Relaxed structures: LaLuO3

Biaxial strain was applied to LaLuO3 in the (001) plane. Positive strain is tensile. The atoms and the rest of the lattice relaxed, so that the only stress is the imposed one.

LaLuO3 (Pnma), -1% biaxial strain in the (001) plane, relaxed in r2SCAN:
{"group": "Pnma", "cell": {"a": 5.949, "b": 8.289, "c": 5.867}, "sites": [["La", "4c", 0.0471, 0.25, 0.4877], ["Lu", "4a", 0, 0, 0], ["O", "4c", 0.0495, 0.75, 0.1203], ["O", "8d", 0.1958, 0.5628, 0.6956]]}

LaLuO3 (Pnma), -1% biaxial strain in the (001) plane, relaxed in PBEsol:
{"group": "Pnma", "cell": {"a": 5.914, "b": 8.238, "c": 5.83}, "sites": [["La", "4c", 0.0485, 0.25, 0.4864], ["Lu", "4a", 0, 0, 0], ["O", "4c", 0.0514, 0.75, 0.123], ["O", "8d", 0.1967, 0.5647, 0.6967]]}

LaLuO3 (Pnma), +1% biaxial strain in the (001) plane, relaxed in r2SCAN:
{"group": "Pnma", "cell": {"a": 6.069, "b": 8.456, "c": 5.768}, "sites": [["La", "4c", 0.051, 0.25, 0.4834], ["Lu", "4a", 0, 0, 0], ["O", "4c", 0.0509, 0.75, 0.1199], ["O", "8d", 0.197, 0.5646, 0.694]]}

LaLuO3 (Pnma), +1% biaxial strain in the (001) plane, relaxed in PBEsol:
{"group": "Pnma", "cell": {"a": 6.034, "b": 8.404, "c": 5.73}, "sites": [["La", "4c", 0.0523, 0.25, 0.4821], ["Lu", "4a", 0, 0, 0], ["O", "4c", 0.0526, 0.75, 0.1222], ["O", "8d", 0.1978, 0.5664, 0.6948]]}

LaLuO3 (Pnma), +2% biaxial strain in the (001) plane, relaxed in r2SCAN:
{"group": "Pnma", "cell": {"a": 6.129, "b": 8.54, "c": 5.718}, "sites": [["La", "4c", 0.0529, 0.25, 0.4811], ["Lu", "4a", 0, 0, 0], ["O", "4c", 0.0512, 0.75, 0.1198], ["O", "8d", 0.1978, 0.5656, 0.6935]]}

LaLuO3 (Pnma), +2% biaxial strain in the (001) plane, relaxed in PBEsol:
{"group": "Pnma", "cell": {"a": 6.093, "b": 8.488, "c": 5.68}, "sites": [["La", "4c", 0.0542, 0.25, 0.4797], ["Lu", "4a", 0, 0, 0], ["O", "4c", 0.0529, 0.75, 0.1221], ["O", "8d", 0.1985, 0.5674, 0.6943]]}

LaLuO3 (Pnma), +2% biaxial strain in the (001) plane, other dimensions held, relaxed in r2SCAN:
{"group": "Pnma", "cell": {"a": 6.129, "b": 8.54, "c": 5.818}, "sites": [["La", "4c", 0.0498, 0.25, 0.4828], ["Lu", "4a", 0, 0, 0], ["O", "4c", 0.0521, 0.75, 0.1212], ["O", "8d", 0.198, 0.5656, 0.6954]]}

LaLuO3 (Pnma), +2% biaxial strain in the (001) plane, other dimensions held, relaxed in PBEsol:
{"group": "Pnma", "cell": {"a": 6.093, "b": 8.488, "c": 5.781}, "sites": [["La", "4c", 0.0512, 0.25, 0.4813], ["Lu", "4a", 0, 0, 0], ["O", "4c", 0.0539, 0.75, 0.1238], ["O", "8d", 0.1989, 0.5675, 0.6966]]}
